Relaxed structures: Fe7GaAl4

Films of Fe7GaAl4 with (10-10) faces were cut to different thicknesses. Each has the bulk's composition, and bare surfaces. Indices refer to the conventional cell of the ordered crystal (P-3m1). The in-plane lattice was held at the bulk's, and all atoms relaxed.

The (10-10) surface of Fe7GaAl4 (P-3m1), 3.5 Å film, spin-polarized, relaxed in PBEsol:
12
Lattice="4.0434 0 0 0 10.0881 0 0 0 15.3345" pbc="T T F"
Al 0 6.695 6.279
Al 0 9.344 6.35
Fe 0 1.743 6.804
Fe 0 4.144 6.798
Fe 2.022 7.674 7.449
Fe 2.022 0 7.667
Ga 2.022 5.044 7.667
Fe 2.022 2.415 7.886
Fe 0 5.945 8.536
Fe 0 8.345 8.53
Al 0 0.744 8.985
Al 0 3.393 9.055

The (10-10) surface of Fe7GaAl4 (P-3m1), 7.0 Å film, spin-polarized, relaxed in PBEsol (doubtful: the cells may differ in a second way, such as a distortion that only some of them made, so their differences needn't come from the stated change):
24
Lattice="4.0434 0 0 0 10.0881 0 0 0 18.8363" pbc="T T F"
Al 0 6.866 6.642
Al 0 9.47 6.629
Fe 0 1.848 6.807
Fe 0 4.204 6.855
Ga 2.022 5.452 7.29
Fe 2.022 0.601 7.545
Fe 2.022 8.156 7.513
Fe 2.022 2.99 7.67
Fe 0 5.619 8.906
Fe 0 8.186 8.869
Al 0 0.672 9.037
Al 0 3.218 9.148
Al 2.022 6.87 9.689
Al 2.022 9.416 9.8
Fe 2.022 4.469 9.93
Fe 2.022 1.902 9.967
Fe 0 7.098 11.166
Fe 0 1.932 11.323
Fe 0 9.487 11.291
Ga 0 4.636 11.546
Fe 2.022 5.884 11.981
Fe 2.022 8.241 12.029
Al 2.022 0.618 12.207
Al 2.022 3.222 12.194

The (10-10) surface of Fe7GaAl4 (P-3m1), 10.5 Å film, spin-polarized, relaxed in PBEsol:
36
Lattice="4.0434 0 0 0 10.0881 0 0 0 22.3381" pbc="T T F"
Al 0 6.702 6.558
Al 0 9.312 6.557
Fe 0 1.744 6.669
Fe 0 4.083 6.685
Fe 2.022 0.348 7.516
Ga 2.022 5.203 7.505
Fe 2.022 2.709 7.643
Fe 2.022 7.897 7.582
Fe 0 5.785 8.838
Fe 0 8.252 8.824
Al 0 0.762 8.915
Al 0 3.345 8.98
Al 2.022 6.766 9.927
Al 2.022 9.367 9.943
Fe 2.022 1.87 10.028
Fe 2.022 4.321 10.003
Fe 0 7.704 11.116
Fe 0 0 11.169
Fe 0 2.385 11.222
Ga 0 5.044 11.169
Fe 2.022 5.767 12.335
Fe 2.022 8.218 12.31
Al 2.022 0.721 12.395
Al 2.022 3.322 12.411
Al 0 6.744 13.359
Al 0 9.326 13.423
Fe 0 1.836 13.514
Fe 0 4.303 13.5
Fe 2.022 7.379 14.696
Fe 2.022 2.191 14.756
Ga 2.022 4.886 14.833
Fe 2.022 9.74 14.822
Fe 0 6.005 15.653
Fe 0 8.344 15.669
Al 0 0.776 15.781
Al 0 3.387 15.78
